Relaxed structures: AgF

Biaxial strain was applied to a sheet of AgF in its plane. Positive strain is tensile. Only the atoms relaxed in the strained cells.

A sheet of AgF, unstable to distortion according to a learned potential, relaxed in r2SCAN (VASP):
4
Lattice="-2.36 2.36 0 -2.36 -2.36 0 0 0 15.7452" pbc="T T F"
F -2.36 1.18 6.432
Ag -2.36 -1.18 6.721
Ag -2.36 1.18 9.025
F -2.36 -1.18 9.314

A sheet of AgF, unstable to distortion according to a learned potential, relaxed in LDA (VASP):
4
Lattice="-2.1376 2.1376 0 -2.1376 -2.1376 0 0 0 15.7452" pbc="T T F"
F -2.138 1.069 6.038
Ag -2.138 -1.069 6.931
Ag -2.138 1.069 8.815
F -2.138 -1.069 9.707

A sheet of AgF, unstable to distortion according to a learned potential, relaxed in LAK (VASP):
4
Lattice="-2.4042 2.4042 0 -2.4042 -2.4042 0 0 0 15.7452" pbc="T T F"
F -2.404 1.202 6.534
Ag -2.404 -1.202 6.584
F -2.404 -1.202 9.211
Ag -2.404 1.202 9.161

A sheet of AgF, unstable to distortion according to a learned potential, relaxed in AM05 (SIESTA):
4
Lattice="-2.3513 2.3513 0 -2.3513 -2.3513 0 0 0 15.7452" pbc="T T F"
F -2.351 1.176 6.355
Ag -2.351 -1.176 6.796
Ag -2.351 1.176 8.949
F -2.351 -1.176 9.39

A sheet of AgF, -2% biaxial strain in its plane, relaxed in r2SCAN (VASP):
4
Lattice="-2.3128 2.3128 0 -2.3128 -2.3128 0 0 0 15.7452" pbc="T T F"
F -2.313 1.156 6.317
Ag -2.313 -1.156 6.786
Ag -2.313 1.156 8.959
F -2.313 -1.156 9.428

A sheet of AgF, -2% biaxial strain in its plane, relaxed in PBEsol (GPAW):
4
Lattice="-2.1648 2.1648 0 -2.1648 -2.1648 0 0 0 15.7452" pbc="T T F"
F -2.165 1.082 5.999
Ag -2.165 -1.082 6.914
Ag -2.165 1.082 8.832
F -2.165 -1.082 9.746

A sheet of AgF, -2% biaxial strain in its plane, relaxed in LDA (VASP):
4
Lattice="-2.0948 2.0948 0 -2.0948 -2.0948 0 0 0 15.7452" pbc="T T F"
F -2.095 1.047 5.953
Ag -2.095 -1.047 6.921
Ag -2.095 1.047 8.824
F -2.095 -1.047 9.793

A sheet of AgF, -2% biaxial strain in its plane, relaxed in LAK (VASP):
4
Lattice="-2.3553 2.3553 0 -2.3553 -2.3553 0 0 0 15.7452" pbc="T T F"
F -2.355 1.178 6.482
Ag -2.355 -1.178 6.556
Ag -2.355 1.178 9.189
F -2.355 -1.178 9.263

A sheet of AgF, -2% biaxial strain in its plane, relaxed in AM05 (SIESTA):
4
Lattice="-2.3033 2.3033 0 -2.3033 -2.3033 0 0 0 15.7452" pbc="T T F"
F -2.303 1.152 6.253
Ag -2.303 -1.152 6.839
Ag -2.303 1.152 8.907
F -2.303 -1.152 9.492

A sheet of AgF, -1% biaxial strain in its plane, relaxed in r2SCAN (VASP):
4
Lattice="-2.3364 2.3364 0 -2.3364 -2.3364 0 0 0 15.7452" pbc="T T F"
F -2.336 1.168 6.38
Ag -2.336 -1.168 6.746
Ag -2.336 1.168 8.999
F -2.336 -1.168 9.366

A sheet of AgF, -1% biaxial strain in its plane, relaxed in PBEsol (GPAW):
4
Lattice="-2.1869 2.1869 0 -2.1869 -2.1869 0 0 0 15.7452" pbc="T T F"
F -2.187 1.093 6.041
Ag -2.187 -1.093 6.915
Ag -2.187 1.093 8.83
F -2.187 -1.093 9.704

A sheet of AgF, -1% biaxial strain in its plane, relaxed in LDA (VASP):
4
Lattice="-2.1162 2.1162 0 -2.1162 -2.1162 0 0 0 15.7452" pbc="T T F"
F -2.116 1.058 5.995
Ag -2.116 -1.058 6.926
Ag -2.116 1.058 8.819
F -2.116 -1.058 9.75

A sheet of AgF, -1% biaxial strain in its plane, relaxed in LAK (VASP):
4
Lattice="-2.3793 2.3793 0 -2.3793 -2.3793 0 0 0 15.7452" pbc="T T F"
F -2.379 1.19 6.518
Ag -2.379 -1.19 6.563
F -2.379 -1.19 9.228
Ag -2.379 1.19 9.182

A sheet of AgF, -1% biaxial strain in its plane, relaxed in AM05 (SIESTA):
4
Lattice="-2.3268 2.3268 0 -2.3268 -2.3268 0 0 0 15.7452" pbc="T T F"
F -2.327 1.163 6.301
Ag -2.327 -1.163 6.816
Ag -2.327 1.163 8.929
F -2.327 -1.163 9.444

A sheet of AgF, +1% biaxial strain in its plane, relaxed in r2SCAN (VASP):
4
Lattice="-2.3836 2.3836 0 -2.3836 -2.3836 0 0 0 15.7452" pbc="T T F"
F -2.384 1.192 6.479
Ag -2.384 -1.192 6.702
Ag -2.384 1.192 9.043
F -2.384 -1.192 9.266

A sheet of AgF, +1% biaxial strain in its plane, relaxed in PBEsol (GPAW):
4
Lattice="-2.2311 2.2311 0 -2.2311 -2.2311 0 0 0 15.7452" pbc="T T F"
F -2.231 1.116 6.125
Ag -2.231 -1.116 6.914
Ag -2.231 1.116 8.832
F -2.231 -1.116 9.62

A sheet of AgF, +1% biaxial strain in its plane, relaxed in LDA (VASP):
4
Lattice="-2.1589 2.1589 0 -2.1589 -2.1589 0 0 0 15.7452" pbc="T T F"
F -2.159 1.079 6.08
Ag -2.159 -1.079 6.933
Ag -2.159 1.079 8.812
F -2.159 -1.079 9.665

A sheet of AgF, +1% biaxial strain in its plane, relaxed in LAK (VASP):
4
Lattice="-2.4274 2.4274 0 -2.4274 -2.4274 0 0 0 15.7452" pbc="T T F"
F -2.427 1.214 6.55
Ag -2.427 -1.214 6.605
Ag -2.427 1.214 9.14
F -2.427 -1.214 9.196

A sheet of AgF, +1% biaxial strain in its plane, relaxed in AM05 (SIESTA):
4
Lattice="-2.3739 2.3739 0 -2.3739 -2.3739 0 0 0 15.7452" pbc="T T F"
F -2.374 1.187 6.401
Ag -2.374 -1.187 6.776
Ag -2.374 1.187 8.97
F -2.374 -1.187 9.345

A sheet of AgF, +2% biaxial strain in its plane, relaxed in r2SCAN (VASP):
4
Lattice="-2.4072 2.4072 0 -2.4072 -2.4072 0 0 0 15.7452" pbc="T T F"
F -2.407 1.204 6.505
Ag -2.407 -1.204 6.704
Ag -2.407 1.204 9.041
F -2.407 -1.204 9.24

A sheet of AgF, +2% biaxial strain in its plane, relaxed in PBEsol (GPAW):
4
Lattice="-2.2532 2.2532 0 -2.2532 -2.2532 0 0 0 15.7452" pbc="T T F"
F -2.253 1.127 6.164
Ag -2.253 -1.127 6.911
Ag -2.253 1.127 8.834
F -2.253 -1.127 9.581

A sheet of AgF, +2% biaxial strain in its plane, relaxed in LDA (VASP):
4
Lattice="-2.1803 2.1803 0 -2.1803 -2.1803 0 0 0 15.7452" pbc="T T F"
F -2.18 1.09 6.122
Ag -2.18 -1.09 6.933
Ag -2.18 1.09 8.812
F -2.18 -1.09 9.623

A sheet of AgF, +2% biaxial strain in its plane, relaxed in LAK (VASP):
4
Lattice="-2.4514 2.4514 0 -2.4514 -2.4514 0 0 0 15.7452" pbc="T T F"
Ag -2.451 -1.226 6.604
F -2.451 1.226 6.576
Ag -2.451 1.226 9.141
F -2.451 -1.226 9.17

A sheet of AgF, +2% biaxial strain in its plane, relaxed in AM05 (SIESTA):
4
Lattice="-2.3974 2.3974 0 -2.3974 -2.3974 0 0 0 15.7452" pbc="T T F"
F -2.397 1.199 6.441
Ag -2.397 -1.199 6.762
Ag -2.397 1.199 8.984
F -2.397 -1.199 9.304
